Relaxed structures: Mg6In2N

Films of Mg6In2N with (111) faces were cut to different thicknesses. Each has the bulk's composition, and bare surfaces. Indices refer to the conventional cell of the ordered crystal (Fm-3m). The in-plane lattice was held at the bulk's, and all atoms relaxed.

Mg6In2N (Fm-3m), relaxed in r2SCAN+D3(BJ)-ATM+SOC:
{"group": "Fm-3m", "cell": {"a": 8.783}, "sites": [["In", "8c", 0.25, 0.25, 0.25], ["Mg", "24e", 0, 0, 0.2445], ["N", "4a", 0, 0, 0]]}

The (111) surface of Mg6In2N (Fm-3m), 5.1 Å film, relaxed in r2SCAN:
9
Lattice="6.2477 0 0 -3.1238 5.4107 0 0 0 15.5465" pbc="T T F"
In 0 0 6.277
Mg -1.538 2.719 6.563
Mg 1.538 2.719 6.563
Mg 0 5.383 6.563
N 0 3.607 7.773
Mg 0 1.831 8.983
Mg -1.538 4.495 8.983
Mg 1.538 4.495 8.983
In 3.124 1.804 9.27

The (111) surface of Mg6In2N (Fm-3m), 5.1 Å film, relaxed in PBEsol:
9
Lattice="6.2376 0 0 -3.1188 5.4019 0 0 0 15.5465" pbc="T T F"
In 0 0 6.301
Mg -1.541 2.712 6.554
Mg 1.541 2.712 6.554
Mg 0 5.38 6.554
N 0 3.601 7.773
Mg 0 1.822 8.992
Mg -1.541 4.491 8.992
Mg 1.541 4.491 8.992
In 3.119 1.801 9.245

The (111) surface of Mg6In2N (Fm-3m), 5.1 Å film, relaxed in r2SCAN+D3(BJ)-ATM+SOC:
9
Lattice="6.2107 0 0 -3.1053 5.3786 0 0 0 15.5465" pbc="T T F"
In 0 0 6.26
Mg -1.532 2.701 6.562
Mg 1.532 2.701 6.562
Mg 0 5.355 6.562
N 0 3.586 7.773
Mg 0 1.817 8.985
Mg -1.532 4.47 8.985
Mg 1.532 4.47 8.985
In 3.105 1.793 9.286

The (111) surface of Mg6In2N (Fm-3m), 10.2 Å film, relaxed in r2SCAN:
18
Lattice="6.2477 0 0 -3.1238 5.4107 0 0 0 20.6394" pbc="T T F"
In 0 0 6.279
Mg -1.538 2.719 6.554
Mg 1.538 2.719 6.554
Mg 0 5.384 6.554
N 0 3.607 7.758
Mg 0 1.838 8.998
Mg -1.532 4.492 8.998
Mg 1.532 4.492 8.998
In 3.124 1.804 9.087
Mg 1.591 0.919 11.642
Mg 4.656 0.919 11.642
In 0 3.607 11.553
Mg 3.124 3.573 11.642
N 3.124 1.804 12.881
Mg 3.124 0.027 14.086
Mg 1.585 2.692 14.086
Mg 4.662 2.692 14.086
In 0 0 14.36

The (111) surface of Mg6In2N (Fm-3m), 10.2 Å film, relaxed in PBEsol:
18
Lattice="6.2376 0 0 -3.1188 5.4019 0 0 0 20.6394" pbc="T T F"
In 0 0 6.323
Mg -1.543 2.711 6.549
Mg 1.543 2.711 6.549
Mg 0 5.382 6.549
N 0 3.601 7.758
Mg 0 1.829 9
Mg -1.535 4.487 9
Mg 1.535 4.487 9
In 3.119 1.801 9.1
In 0 3.601 11.539
Mg 1.584 0.915 11.639
Mg 4.654 0.915 11.639
Mg 3.119 3.573 11.639
N 3.119 1.801 12.882
Mg 3.119 0.019 14.09
Mg 1.576 2.691 14.09
Mg 4.661 2.691 14.09
In 0 0 14.317

The (111) surface of Mg6In2N (Fm-3m), 10.2 Å film, relaxed in r2SCAN+D3(BJ)-ATM+SOC:
18
Lattice="6.2107 0 0 -3.1053 5.3786 0 0 0 20.6394" pbc="T T F"
In 0 0 6.287
Mg -1.533 2.701 6.567
Mg 1.533 2.701 6.567
Mg 0 5.355 6.567
N 0 3.586 7.77
Mg 0 1.822 9.006
Mg -1.527 4.467 9.006
Mg 1.527 4.467 9.006
In 3.105 1.793 9.093
In 0 3.586 11.546
Mg 1.578 0.911 11.633
Mg 4.633 0.911 11.633
Mg 3.105 3.556 11.633
N 3.105 1.793 12.869
Mg 3.105 0.023 14.072
Mg 1.573 2.678 14.072
Mg 4.638 2.678 14.072
In 0 0 14.352

The (111) surface of Mg6In2N (Fm-3m), 15.3 Å film, relaxed in r2SCAN:
27
Lattice="6.2477 0 0 -3.1238 5.4107 0 0 0 25.7324" pbc="T T F"
In 0 0 6.2
Mg -1.53 2.724 6.539
Mg 1.53 2.724 6.539
Mg 0 5.373 6.539
N 0 3.607 7.767
Mg 0 1.831 8.986
In 3.124 1.804 9.037
Mg -1.538 4.495 8.986
Mg 1.538 4.495 8.986
Mg 1.603 0.925 11.613
Mg 4.645 0.925 11.613
In 0 3.607 11.579
Mg 3.124 3.56 11.613
N 3.124 1.804 12.866
Mg 3.124 0.047 14.119
Mg 1.603 2.682 14.119
Mg 4.645 2.682 14.119
In 0 0 14.153
Mg 0 1.776 16.747
In 3.124 1.804 16.695
Mg -1.586 4.523 16.747
Mg 1.586 4.523 16.747
N 0 0 17.965
Mg 1.53 0.883 19.193
Mg 4.718 0.883 19.193
Mg 3.124 3.645 19.193
In 0 3.607 19.533

The (111) surface of Mg6In2N (Fm-3m), 15.3 Å film, relaxed in PBEsol:
27
Lattice="6.2376 0 0 -3.1188 5.4019 0 0 0 25.7324" pbc="T T F"
In 0 0 6.246
Mg -1.534 2.715 6.537
Mg 1.534 2.715 6.537
Mg 0 5.373 6.537
N 0 3.601 7.771
Mg 0 1.823 8.991
In 3.119 1.801 9.049
Mg -1.54 4.49 8.991
Mg 1.54 4.49 8.991
Mg 1.595 0.921 11.612
Mg 4.642 0.921 11.612
In 0 3.601 11.575
Mg 3.119 3.56 11.612
N 3.119 1.801 12.866
Mg 3.119 0.042 14.121
Mg 1.595 2.68 14.121
Mg 4.642 2.68 14.121
In 0 0 14.157
Mg 0 1.778 16.741
In 3.119 1.801 16.683
Mg -1.579 4.513 16.741
Mg 1.579 4.513 16.741
N 0 0 17.962
Mg 1.534 0.886 19.195
Mg 4.703 0.886 19.195
Mg 3.119 3.63 19.195
In 0 3.601 19.486

The (111) surface of Mg6In2N (Fm-3m), 15.3 Å film, relaxed in r2SCAN+D3(BJ)-ATM+SOC:
27
Lattice="6.2107 0 0 -3.1053 5.3786 0 0 0 25.7324" pbc="T T F"
In 0 0 6.227
Mg -1.524 2.706 6.565
Mg 1.524 2.706 6.565
Mg 0 5.345 6.565
N 0 3.586 7.791
Mg 0 1.817 9.009
Mg -1.532 4.47 9.009
Mg 1.532 4.47 9.009
In 3.105 1.793 9.059
Mg 1.589 0.918 11.618
Mg 4.621 0.918 11.618
Mg 3.105 3.544 11.618
In 0 3.586 11.585
N 3.105 1.793 12.866
In 0 0 14.148
Mg 3.105 0.042 14.114
Mg 1.589 2.668 14.114
Mg 4.621 2.668 14.114
Mg 0 1.769 16.724
In 3.105 1.793 16.673
Mg -1.574 4.494 16.724
Mg 1.574 4.494 16.724
N 0 0 17.941
Mg 1.524 0.88 19.167
Mg 4.687 0.88 19.167
Mg 3.105 3.619 19.167
In 0 3.586 19.505

The (111) surface of Mg6In2N (Fm-3m), 20.4 Å film, relaxed in r2SCAN:
36
Lattice="6.2477 0 0 -3.1238 5.4107 0 0 0 30.8253" pbc="T T F"
In 0 0 6.24
Mg -1.535 2.721 6.542
Mg 1.535 2.721 6.542
Mg 0 5.38 6.542
N 0 3.607 7.758
Mg 0 1.833 8.986
Mg -1.537 4.494 8.986
Mg 1.537 4.494 8.986
In 3.124 1.804 9.055
Mg 1.6 0.924 11.622
Mg 4.647 0.924 11.622
In 0 3.607 11.573
Mg 3.124 3.563 11.622
N 3.124 1.804 12.866
In 0 0 14.13
Mg 3.124 0.043 14.113
Mg 1.6 2.684 14.113
Mg 4.648 2.684 14.113
Mg 0 1.76 16.712
In 3.124 1.804 16.696
Mg -1.6 4.531 16.712
Mg 1.6 4.531 16.712
N 0 0 17.959
Mg 1.524 0.88 19.204
Mg 4.724 0.88 19.204
Mg 3.124 3.651 19.204
In 0 3.607 19.252
In 0 0 21.77
Mg -1.537 2.72 21.839
Mg 1.537 2.72 21.839
Mg 0 5.382 21.839
N 0 3.607 23.067
Mg 0 1.835 24.283
Mg -1.535 4.493 24.283
Mg 1.535 4.493 24.283
In 3.124 1.804 24.585

The (111) surface of Mg6In2N (Fm-3m), 20.4 Å film, relaxed in PBEsol:
36
Lattice="6.2376 0 0 -3.1188 5.4019 0 0 0 30.8253" pbc="T T F"
In 0 0 6.299
Mg -1.54 2.712 6.547
Mg 1.54 2.712 6.547
Mg 0 5.379 6.547
N 0 3.601 7.768
Mg 0 1.825 8.999
Mg -1.538 4.489 8.999
Mg 1.538 4.489 8.999
In 3.119 1.801 9.074
Mg 1.593 0.919 11.627
Mg 4.645 0.919 11.627
In 0 3.601 11.575
Mg 3.119 3.563 11.627
N 3.119 1.801 12.874
In 0 0 14.13
Mg 3.119 0.037 14.121
Mg 1.591 2.683 14.121
Mg 4.646 2.683 14.121
Mg 0 1.764 16.705
In 3.119 1.801 16.695
Mg -1.591 4.52 16.705
Mg 1.591 4.52 16.705
N 0 0 17.952
Mg 1.526 0.881 19.199
Mg 4.711 0.881 19.199
Mg 3.119 3.64 19.199
In 0 3.601 19.25
In 0 0 21.752
Mg -1.538 2.713 21.826
Mg 1.538 2.713 21.826
Mg 0 5.378 21.826
N 0 3.601 23.058
Mg 0 1.823 24.278
Mg -1.54 4.49 24.278
Mg 1.54 4.49 24.278
In 3.119 1.801 24.527

The (111) surface of Mg6In2N (Fm-3m), 20.4 Å film, relaxed in r2SCAN+D3(BJ)-ATM+SOC:
36
Lattice="6.2107 0 0 -3.1053 5.3786 0 0 0 30.8253" pbc="T T F"
In 0 0 6.279
Mg -1.529 2.703 6.584
Mg 1.529 2.703 6.584
Mg 0 5.351 6.584
N 0 3.586 7.8
Mg 0 1.818 9.025
Mg -1.531 4.47 9.025
Mg 1.531 4.47 9.025
In 3.105 1.793 9.091
Mg 1.587 0.916 11.64
Mg 4.624 0.916 11.64
Mg 3.105 3.546 11.64
In 0 3.586 11.595
N 3.105 1.793 12.881
In 0 0 14.137
Mg 3.105 0.039 14.122
Mg 1.586 2.67 14.122
Mg 4.625 2.67 14.122
Mg 0 1.754 16.703
In 3.105 1.793 16.688
Mg -1.586 4.502 16.703
Mg 1.586 4.502 16.703
N 0 0 17.945
Mg 1.519 0.877 19.185
Mg 4.692 0.877 19.185
In 0 3.586 19.23
Mg 3.105 3.625 19.185
In 0 0 21.734
Mg -1.531 2.702 21.8
Mg 1.531 2.702 21.8
Mg 0 5.353 21.8
N 0 3.586 23.026
Mg 0 1.82 24.241
Mg -1.529 4.468 24.241
Mg 1.529 4.468 24.241
In 3.105 1.793 24.546
